Relaxed structures: TaGe2

A uniaxial stress strained TaGe2 along [0001]. Positive strain is tensile. The atoms and the rest of the lattice relaxed, so that the only stress is the imposed one.

TaGe2 (P6222), -1.5% uniaxial strain along [0001], relaxed in PBEsol (GPAW):
{"group": "P6_222", "cell": {"a": 4.958, "c": 6.637}, "sites": [["Ge", "6j", 0.1639, 0.3278, 0.5], ["Ta", "3d", 0, 0.5, "1/6"]]}

TaGe2 (P6222), +1.5% uniaxial strain along [0001], relaxed in PBEsol (GPAW):
{"group": "P6_222", "cell": {"a": 4.93, "c": 6.84}, "sites": [["Ge", "6j", 0.1643, 0.3285, 0.5], ["Ta", "3d", 0, 0.5, "1/6"]]}

TaGe2 (P6222), +3% uniaxial strain along [0001], relaxed in PBEsol (GPAW):
{"group": "P6_222", "cell": {"a": 4.917, "c": 6.941}, "sites": [["Ge", "6j", 0.1645, 0.3289, 0.5], ["Ta", "3d", 0, 0.5, "1/6"]]}

TaGe2 (P6222), +3% uniaxial strain along [0001], other dimensions held, relaxed in PBEsol (GPAW):
{"group": "P6_222", "cell": {"a": 4.943, "c": 6.941}, "sites": [["Ge", "6j", 0.1645, 0.3291, 0.5], ["Ta", "3d", 0, 0.5, "1/6"]]}
